Relaxed structures: HfZrBr8

One point defect at a time was put into HfZrBr8: Br vacancy (site 2 of 4); Br vacancy (site 4 of 4); Br interstitial. The perfect cell has 30 atoms. Its lattice was held, and the atoms relaxed.

A neutral Br vacancy (site 2 of 4) in HfZrBr8 (P2), 30-atom cell, spin-polarized, relaxed in PBE+D3(BJ):
29
Lattice="-6.5275 7.8106 -0.0008 -2.1171 -7.8106 6.3403 4.4105 7.8106 6.3411" pbc="T T T"
Br -5.23 8.943 1.505
Br -2.189 3.008 1.729
Br -5.416 4.775 1.691
Zr -1.099 -2.62 3.128
Hf -4.363 2.668 3.205
Zr -1.085 5.18 3.156
Hf -4.332 10.525 3.192
Br -3.278 -2.976 4.626
Br 0.039 3.018 4.633
Br -3.205 12.576 4.616
Br -6.505 3.073 4.663
Br -3.247 4.798 4.66
Br -3.308 8.872 4.726
Br -0.106 -1.041 4.784
Br -3.37 1.089 4.829
Br -0.072 6.744 4.796
Br 2.4 6.821 7.838
Br -4.201 -1.051 7.868
Br -1.005 1.117 7.914
Br -1.002 4.801 7.948
Br -1.029 -3 8.022
Br 2.246 3.064 8.024
Br -4.306 3.234 7.957
Br -0.962 8.838 7.987
Hf 0.022 2.746 9.482
Zr -2.87 4.63 9.796
Br -2.263 6.739 10.949
Br 1.189 1.088 10.97
Br -1.962 2.741 11.301

A neutral Br vacancy (site 4 of 4) in HfZrBr8 (P2), 30-atom cell, spin-polarized, relaxed in PBE+D3(BJ):
29
Lattice="-6.5275 7.8106 -0.0008 -2.1171 -7.8106 6.3403 4.4105 7.8106 6.3411" pbc="T T T"
Br -5.273 8.928 1.539
Br -5.44 4.79 1.643
Br -2.143 2.947 1.693
Zr -1.059 -2.63 3.145
Hf -4.297 2.718 3.188
Zr -0.9 5.014 3.194
Hf -4.723 10.546 3.319
Br -3.166 12.558 4.515
Br -3.249 -3.045 4.625
Br -6.507 3.064 4.624
Br -3.289 4.843 4.554
Br -3.225 9.012 4.594
Br -0.104 -1.021 4.771
Br -3.411 1.099 4.843
Br -0.216 2.828 4.822
Br 0.03 6.61 4.876
Br -4.121 6.564 7.841
Br -4.051 -1.16 7.893
Br 2.339 6.75 7.851
Br -0.903 8.924 7.909
Br -0.848 -3.056 7.973
Br -0.925 1.01 7.958
Br 2.229 3.002 7.998
Br -1.038 4.741 8.02
Hf 0.116 2.644 9.49
Zr -2.995 5.335 9.682
Br -2.136 3.05 10.903
Br 1.047 1.07 11.15
Br -2.114 6.996 11.224

A neutral Br interstitial in HfZrBr8 (P2), 30-atom cell, spin-polarized, relaxed in PBE+D3(BJ):
31
Lattice="-6.5275 7.8106 -0.0008 -2.1171 -7.8106 6.3403 4.4105 7.8106 6.3411" pbc="T T T"
Br -5.228 8.904 1.59
Br -5.412 4.739 1.658
Br -2.141 2.975 1.766
Zr -0.996 -2.573 3.162
Hf -4.319 2.667 3.203
Zr -1.104 5.268 3.153
Hf -4.384 10.573 3.209
Br -3.182 -3 4.602
Br -0.074 3.071 4.573
Br -3.276 4.868 4.616
Br -6.469 3.079 4.67
Br -3.217 12.641 4.681
Br -0.031 -1.019 4.839
Br -3.363 1.108 4.872
Br -3.591 9.064 5.008
Br 0.16 6.332 5.236
Br -4.465 -1.574 7.379
Br -0.641 1.24 7.665
Br -4.159 6.784 7.849
Br 2.473 6.896 7.919
Br -0.881 8.867 7.938
Br 2.312 3.148 8.022
Br -1.01 -2.937 8.06
Br -4.325 3.096 8.067
Br -1.009 4.844 8.061
Br -3.213 0.025 9.456
Hf 0.149 2.746 9.466
Zr -3.188 5.225 9.517
Br -2.017 3.096 10.968
Br 1.038 1.082 11.065
Br -2.272 6.885 11.112
